Tetragonal SrAl2SnO6 from first principles

This crystal was derived from SrAl2TiO6 (I-42m; itself made from LaAlO3 by substitution) by replacing Ti by Sn.

r2SCAN: meta-GGA DFT (VASP), gave the structure
SevenNet-l3i5: machine-learned potential, relaxed for itself
PBE: plane-wave DFT (VASP), at the r2SCAN geometry

Computing times, on virtual CPUs of a shared server
Method | k-points | One run
r2SCAN (VASP) | 9×9×9 | 4.2 min on 2 CPUs
PBE (VASP) | 9×9×9 | 2.7 min on 1 CPU
SevenNet-l3i5 | n/a | 1.3 s on 1 CPU
One run is the wall time to compute the 10-atom cell from scratch, at fixed geometry with those k-points, plus any analysis of its bands, orbitals and charges, which differs between methods.

A machine-learned potential finds that this structure, once disturbed, distorts and gains at least 49 meV per atom.

Property | Method and value
Band gap (eV) | r2SCAN gives 1.44, PBE gives 0.98
Formation energy (eV/atom) | r2SCAN gives −2.731, SevenNet-l3i5 gives −2.437
Volume per atom (Å³) | r2SCAN gives 10.32, SevenNet-l3i5 gives 10.61
Harmonic-mean electron mass (m_e) | r2SCAN gives 0.373
Harmonic-mean hole mass (m_e) | r2SCAN gives 1.27

In r2SCAN the gap is direct; the valence edge is mainly O p; the conduction edge is mainly O p and Sn s.

At 0 K, SevenNet-l3i5 finds it unstable, with imaginary vibration at the zone centre (down to 206i cm⁻¹).

The crystal is tetragonal (I-42m). Its primitive cell in extended XYZ format, in Å:
10
Lattice="-2.6409 2.6409 3.7008 2.6409 -2.6409 3.7008 2.6409 2.6409 -3.7008" pbc="T T T"
O 1.679 1.679 2.102
O 0.962 0.962 5.803
O 0.962 -0.962 1.599
O -0.962 0.962 1.599
O 0 2.641 0
O 2.641 0 0
Al 0 2.641 1.85
Al 2.641 0 1.85
Sn 0 0 0
Sr 0 0 3.701

Sn has 4 O at 2.10 Å.